Relaxed structures: InAlAsSb

In InAlAsSb, every As atom was replaced by N or P. Each began in the structure of InAlAsSb, and the atoms and the lattice relaxed within its symmetry.

InAlAsSb (R3m), relaxed in HISS:
{"group": "R3m", "cell": {"a": 4.308, "c": 42.392}, "sites": [["Al", "3a", 0, 0, 0.2473], ["Al", "3a", 0, 0, 0.998], ["As", "3a", 0, 0, 0.5643], ["As", "3a", 0, 0, 0.8148], ["In", "3a", 0, 0, 0.502], ["In", "3a", 0, 0, 0.7532], ["Sb", "3a", 0, 0, 0.0603], ["Sb", "3a", 0, 0, 0.3101]]}

InAlNSb (R3m), unstable to distortion according to a learned potential, relaxed in r2SCAN:
{"group": "R3m", "cell": {"a": 3.266, "c": 51.679}, "sites": [["Al", "3a", 0, 0, 0.0002], ["Al", "3a", 0, 0, 0.2311], ["In", "3a", 0, 0, 0.5111], ["In", "3a", 0, 0, 0.7846], ["N", "3a", 0, 0, 0.5554], ["N", "3a", 0, 0, 0.828], ["Sb", "3a", 0, 0, 0.0538], ["Sb", "3a", 0, 0, 0.2857]]}

InAlNSb (R3m), unstable to distortion according to a learned potential, relaxed in PBEsol:
{"group": "R3m", "cell": {"a": 3.255, "c": 50.775}, "sites": [["Al", "3a", 0, 0, 0.0014], ["Al", "3a", 0, 0, 0.231], ["In", "3a", 0, 0, 0.5103], ["In", "3a", 0, 0, 0.7827], ["N", "3a", 0, 0, 0.5551], ["N", "3a", 0, 0, 0.8266], ["Sb", "3a", 0, 0, 0.0564], ["Sb", "3a", 0, 0, 0.2864]]}

InAlNSb (R3m), unstable to distortion according to a learned potential, relaxed in HISS:
{"group": "R3m", "cell": {"a": 3.235, "c": 51.957}, "sites": [["Al", "3a", 0, 0, 0.0001], ["Al", "3a", 0, 0, 0.2307], ["In", "3a", 0, 0, 0.5113], ["In", "3a", 0, 0, 0.7861], ["N", "3a", 0, 0, 0.5546], ["N", "3a", 0, 0, 0.8288], ["Sb", "3a", 0, 0, 0.0537], ["Sb", "3a", 0, 0, 0.2847]]}

InAlPSb (R3m), relaxed in r2SCAN:
{"group": "R3m", "cell": {"a": 4.255, "c": 42.076}, "sites": [["Al", "3a", 0, 0, 0.2453], ["Al", "3a", 0, 0, 0.9979], ["In", "3a", 0, 0, 0.5021], ["In", "3a", 0, 0, 0.7556], ["P", "3a", 0, 0, 0.5635], ["P", "3a", 0, 0, 0.816], ["Sb", "3a", 0, 0, 0.0608], ["Sb", "3a", 0, 0, 0.3088]]}

InAlPSb (R3m), relaxed in PBEsol:
{"group": "R3m", "cell": {"a": 4.238, "c": 41.919}, "sites": [["Al", "3a", 0, 0, 0.2448], ["Al", "3a", 0, 0, 0.9977], ["In", "3a", 0, 0, 0.5023], ["In", "3a", 0, 0, 0.756], ["P", "3a", 0, 0, 0.5636], ["P", "3a", 0, 0, 0.8163], ["Sb", "3a", 0, 0, 0.0608], ["Sb", "3a", 0, 0, 0.3085]]}

InAlPSb (R3m), relaxed in HISS:
{"group": "R3m", "cell": {"a": 4.229, "c": 41.799}, "sites": [["Al", "3a", 0, 0, 0.002], ["Al", "3a", 0, 0, 0.7547], ["In", "3a", 0, 0, 0.2444], ["In", "3a", 0, 0, 0.498], ["P", "3a", 0, 0, 0.184], ["P", "3a", 0, 0, 0.4368], ["Sb", "3a", 0, 0, 0.6912], ["Sb", "3a", 0, 0, 0.9389]]}

InAlPSb (R3m), held on the lattice of InAlAsSb, relaxed in r2SCAN:
{"group": "R3m", "cell": {"a": 4.333, "c": 42.671}, "sites": [["Al", "3a", 0, 0, 0.2455], ["Al", "3a", 0, 0, 0.9979], ["In", "3a", 0, 0, 0.5019], ["In", "3a", 0, 0, 0.7554], ["P", "3a", 0, 0, 0.5633], ["P", "3a", 0, 0, 0.8158], ["Sb", "3a", 0, 0, 0.0611], ["Sb", "3a", 0, 0, 0.3091]]}

InAlPSb (R3m), held on the lattice of InAlAsSb, relaxed in PBEsol:
{"group": "R3m", "cell": {"a": 4.318, "c": 42.516}, "sites": [["Al", "3a", 0, 0, 0.245], ["Al", "3a", 0, 0, 0.9978], ["In", "3a", 0, 0, 0.5021], ["In", "3a", 0, 0, 0.7558], ["P", "3a", 0, 0, 0.5633], ["P", "3a", 0, 0, 0.8161], ["Sb", "3a", 0, 0, 0.0611], ["Sb", "3a", 0, 0, 0.3088]]}

InAlPSb (R3m), held on the lattice of InAlAsSb, relaxed in HISS:
{"group": "R3m", "cell": {"a": 4.308, "c": 42.393}, "sites": [["Al", "3a", 0, 0, 0.0019], ["Al", "3a", 0, 0, 0.7545], ["In", "3a", 0, 0, 0.2447], ["In", "3a", 0, 0, 0.4982], ["P", "3a", 0, 0, 0.1842], ["P", "3a", 0, 0, 0.437], ["Sb", "3a", 0, 0, 0.6909], ["Sb", "3a", 0, 0, 0.9386]]}
